Relaxed structures: In3GaPAs3

One point defect at a time was put into In3GaPAs3: As vacancy (site 2 of 3); Ga-on-As antisite (site 3 of 3). The perfect cell has 32 atoms. Its lattice was held, and the atoms relaxed.

In3GaPAs3 (Pm), relaxed in PBE (VASP):
{"group": "Pm", "cell": {"a": 6.992, "b": 4.243, "c": 7.367, "beta": 90.0}, "sites": [["As", "1a", 0.6174, 0, 0.6787], ["As", "1b", 0.1445, 0.5, 0.8329], ["As", "1b", 0.6203, 0.5, 0.154], ["Ga", "1b", 0.5025, 0.5, 0.8343], ["In", "1a", 0.0013, 0, 0.6638], ["In", "1a", 0.4893, 0, 0.3345], ["In", "1b", 0.0029, 0.5, 0.168], ["P", "1a", 0.1197, 0, 0.3338]]}

A neutral As vacancy (site 2 of 3) in In3GaPAs3 (Pm), 32-atom cell, relaxed in PBE (VASP):
31
Lattice="-6.9914 0 -7.367 6.9919 0 -7.3674 6.9916 -8.4859 -0.0002" pbc="T T T"
As 4.415 -6.4 -13.577
In 3.435 -4.217 -12.329
P 1.026 0 -12.272
In 0.057 0 -9.928
As 4.382 -4.36 -9.794
In 0.101 -4.302 -9.826
In 7.093 -4.184 -9.826
As -2.64 0 -9.782
As 0.929 -6.54 -8.687
Ga 3.442 -6.449 -8.601
As 8.032 -6.362 -8.612
As 1.041 -2.124 -8.612
Ga -3.549 -2.037 -8.601
Ga 10.44 -5.93 -8.411
Ga 3.448 -2.556 -8.411
In 0.146 -6.383 -6.152
As 4.309 -6.431 -6.235
As -2.683 -2.055 -6.235
As 4.415 -2.086 -6.21
In 7.137 -2.103 -6.152
In 6.992 -6.381 -6.142
In 0 -2.105 -6.142
In 3.435 -4.269 -4.962
P 7.844 -4.26 -4.93
P 0.852 -4.226 -4.929
P 0.753 0 -4.865
In 3.316 0 -4.917
In -3.3 0 -4.558
In -0.646 0 -2.573
As 4.382 -4.126 -2.427
As 0.928 -1.946 -1.319

A neutral Ga-on-As antisite (site 3 of 3) in In3GaPAs3 (Pm), 32-atom cell, relaxed in PBE (VASP):
32
Lattice="-6.9914 0 -7.367 6.9919 0 -7.3674 6.9916 -8.4859 -0.0002" pbc="T T T"
As 4.314 -6.364 -13.585
In 3.47 -4.16 -12.292
P 0.759 -0.005 -12.274
In 0.023 -4.228 -9.868
In 7.003 -8.464 -9.815
In 7.003 -4.265 -9.815
As 4.319 -4.242 -9.759
As -2.672 -0.001 -9.759
As 4.333 -0.02 -9.69
As 0.966 -6.364 -8.634
Ga 3.459 -6.364 -8.63
As 8.061 -6.364 -8.601
Ga 10.549 -6.364 -8.582
Ga 3.506 -2.164 -8.584
Ga -3.486 -2.079 -8.584
As 1.003 -2.12 -8.6
Ga 4.465 -6.364 -6.386
In -0.016 -6.364 -6.155
As 4.329 -2.302 -6.224
As -2.662 -1.941 -6.224
In 7.052 -6.364 -6.123
In 7.011 -2.16 -6.13
In 0.019 -2.083 -6.13
P 0.759 -4.238 -4.907
P 7.894 -4.237 -4.91
In 3.47 -0.083 -4.924
P 0.903 -0.006 -4.909
In 3.319 -8.319 -4.801
In 3.319 -4.41 -4.801
In 0.023 -0.015 -2.5
As 4.333 -4.223 -2.323
As 1.003 -2.123 -1.233
